Computed properties of MnAu9Co2 (P4/mmm)

MnAu9Co2 was derived from MnAu9Cu2 (P4/mmm) by replacing Cu by Co.

How was it computed?
We optimised the atoms and lattice with plane-wave PBEsol in VASP, keeping the symmetry. We then ran r2SCAN (VASP) on the result. For comparison we relaxed it with the machine-learned potential PET-OMat-S.

Computing times, on virtual CPUs of a shared Intel Xeon server
Method | k-points | One run
PBEsol (VASP) | 8×8×3 | not given
r2SCAN (VASP) | 8×8×3 | not given
OFR2 (VASP) | 8×8×3 | not given
PET-OMat-S | n/a | under 1 s on 1 CPU
PBEsol+DMFT (w2dynamics) | 8×8×4 | 18 min on 8 CPUs
One run is the wall time to compute the 12-atom cell from scratch, at fixed geometry with those k-points, plus any analysis of its bands, orbitals and charges, which differs between methods. DMFT's k-points and times are for primitive cells, which can have fewer atoms, and one run covers its bands and all the iterations of its loop.

The formation energy's elemental references include antiferromagnetic fcc Mn. The spins were started parallel, and another order may lie lower.

Where are the atoms?
The crystal is tetragonal (P4/mmm). Its primitive cell in JSON:
{"lattice_angstrom": [[4.0446, 0.0, 0.0], [0.0, 4.0446, 0.0], [0.0, 0.0, 11.6458]], "species": ["Mn", "Co", "Co", "Au", "Au", "Au", "Au", "Au", "Au", "Au", "Au", "Au"], "fractional": [[0.0, 0.0, 0.0], [0.0, 0.0, 0.338], [0.0, 0.0, 0.662], [0.5, 0.5, 0.0], [0.0, 0.5, 0.5], [0.5, 0.0, 0.5], [0.5, 0.5, 0.3356], [0.5, 0.5, 0.6644], [0.0, 0.5, 0.1709], [0.0, 0.5, 0.8291], [0.5, 0.0, 0.1709], [0.5, 0.0, 0.8291]]}

What does the calculation predict?
Method | Formation energy (eV/atom) | Spin moment per atom (μB) | Volume per atom (Å³) | Bulk modulus (GPa)
PBEsol | 0.169 | 0.64 | 15.88 | n/a
PET-OMat-S | 0.118 | n/a | 16.80 | 127
r2SCAN | n/a | 0.70 | n/a | n/a

It has no band gap in PBEsol, and the states at the Fermi level are mainly Co d. Dynamical mean-field theory (PBEsol+DMFT in w2dynamics; U = 7.3 eV and J = 0.88 eV on Co d; U = 6 eV and J = 0.76 eV on Mn d) describes the paramagnet at 600 K. Such results depend on U and J. The paramagnet is a metal whose carriers scatter off the localised d electrons of Co, so no mass enhancement is given. It has unscreened d moments of up to 3.9 μB.

What is known of its stability?
At 0 K, PET-OMat-S finds no imaginary vibration in a supercell of 48 atoms. In PBEsol it is unstable against its elements.